Relaxed structures: HfTiNi2Cu2Ga2

One point defect at a time was put into HfTiNi2Cu2Ga2: Cu vacancy; Hf-on-Cu antisite. The perfect cell has 32 atoms. Its lattice was held, and the atoms relaxed.

A neutral Cu vacancy in HfTiNi2Cu2Ga2 (P-4m2), 32-atom cell, relaxed in r2SCAN (doubtful: the result may have an error that comes from the set-up or the analysis):
{"group": "Imm2", "cell": {"a": 8.438, "b": 8.438, "c": 12.058}, "sites": [["Cu", "2a", 0, 0, 0.1162], ["Cu", "2b", 0, 0.5, 0.1227], ["Cu", "2b", 0, 0.5, 0.6116], ["Cu", "8e", 0.2396, 0.2541, 0.3831], ["Ga", "4c", 0.2485, 0.5, 0.4984], ["Ga", "4c", 0.2488, 0, 0.5006], ["Ga", "4d", 0, 0.2521, 0.2497], ["Ga", "4d", 0, 0.2534, 0.7518], ["Hf", "4c", 0.2333, 0, 0.7423], ["Hf", "4c", 0.2492, 0.5, 0.7503], ["Ni", "2a", 0, 0, 0.3804], ["Ni", "2a", 0, 0, 0.8814], ["Ni", "2b", 0, 0.5, 0.3776], ["Ni", "2b", 0, 0.5, 0.8818], ["Ni", "8e", 0.2476, 0.2482, 0.1183], ["Ti", "4d", 0, 0.2305, 0.5118], ["Ti", "4d", 0, 0.2514, 0.9978]]}

A neutral Cu vacancy in HfTiNi2Cu2Ga2 (P-4m2), 32-atom cell, relaxed in PBEsol (doubtful: the result may have an error that comes from the set-up or the analysis):
{"group": "Imm2", "cell": {"a": 8.405, "b": 8.405, "c": 12.01}, "sites": [["Cu", "2a", 0, 0, 0.1163], ["Cu", "2b", 0, 0.5, 0.123], ["Cu", "2b", 0, 0.5, 0.6115], ["Cu", "8e", 0.2388, 0.2543, 0.383], ["Ga", "4c", 0.2481, 0.5, 0.4981], ["Ga", "4c", 0.2487, 0, 0.5007], ["Ga", "4d", 0, 0.2524, 0.2496], ["Ga", "4d", 0, 0.2534, 0.7519], ["Hf", "4c", 0.2322, 0, 0.7418], ["Hf", "4c", 0.2491, 0.5, 0.7504], ["Ni", "2a", 0, 0, 0.3796], ["Ni", "2a", 0, 0, 0.882], ["Ni", "2b", 0, 0.5, 0.3773], ["Ni", "2b", 0, 0.5, 0.882], ["Ni", "8e", 0.2468, 0.2475, 0.1183], ["Ti", "4d", 0, 0.2288, 0.5129], ["Ti", "4d", 0, 0.2515, 0.9976]]}

A neutral Hf-on-Cu antisite in HfTiNi2Cu2Ga2 (P-4m2), 32-atom cell, relaxed in r2SCAN (doubtful: the result may have an error that comes from the set-up or the analysis):
32
Lattice="0 8.4383 0 -8.4383 0 0 4.2191 4.2191 6.0288" pbc="T T T"
Hf -4.219 0.117 0.077
Hf -4.219 4.102 0.077
Ga -6.391 6.329 0.06
Ga -2.047 6.329 0.06
Ni -4.219 6.329 1.502
Ni -4.219 2.11 1.613
Ni 0 2.11 1.612
Cu -6.354 4.264 1.599
Cu -2.084 4.264 1.599
Ni 0 6.329 1.558
Cu -6.354 8.393 1.599
Cu -2.084 8.393 1.599
Ti -6.233 2.11 2.93
Ti -2.205 2.11 2.93
Ga -4.219 4.249 3.033
Ga 0 4.306 2.959
Ti -6.306 6.329 3.04
Ti -2.132 6.329 3.04
Ga -4.219 8.409 3.033
Ga 0 8.351 2.959
Ni -2.072 4.171 4.448
Ni 2.072 4.171 4.448
Cu -4.219 6.329 4.428
Cu 0 6.329 4.396
Ni -2.072 8.486 4.448
Ni 2.072 8.486 4.448
Cu -4.219 10.548 4.47
Hf 0 10.548 4.463
Hf -4.219 4.245 6.009
Ga -2.145 6.329 6.007
Ga 2.145 6.329 6.007
Hf -4.219 8.413 6.009

A neutral Hf-on-Cu antisite in HfTiNi2Cu2Ga2 (P-4m2), 32-atom cell, relaxed in PBEsol (doubtful: the result may have an error that comes from the set-up or the analysis):
32
Lattice="0 8.4045 0 -8.4045 0 0 4.2023 4.2023 6.0048" pbc="T T T"
Hf -4.202 0.111 0.071
Hf -4.202 4.091 0.071
Ga -6.367 6.303 0.059
Ga -2.038 6.303 0.059
Ni -4.202 6.303 1.501
Ni -4.202 2.101 1.607
Ni 0 2.101 1.598
Cu -6.326 4.242 1.591
Cu -2.078 4.242 1.591
Ni 0 6.303 1.553
Cu -6.326 8.365 1.591
Cu -2.078 8.365 1.591
Ti -6.22 2.101 2.927
Ti -2.184 2.101 2.927
Ga 0 4.285 2.948
Ga 0 8.322 2.948
Ga -4.202 4.232 3.02
Ti -6.282 6.303 3.025
Ti -2.122 6.303 3.025
Ga -4.202 8.375 3.02
Ni -2.069 4.161 4.431
Ni 2.069 4.161 4.431
Cu -4.202 6.303 4.413
Cu 0 6.303 4.379
Ni -2.069 8.445 4.431
Ni 2.069 8.445 4.431
Cu -4.202 10.506 4.444
Hf 0 10.506 4.452
Hf -4.202 4.224 5.986
Ga -2.137 6.303 5.984
Ga 2.137 6.303 5.984
Hf -4.202 8.383 5.986
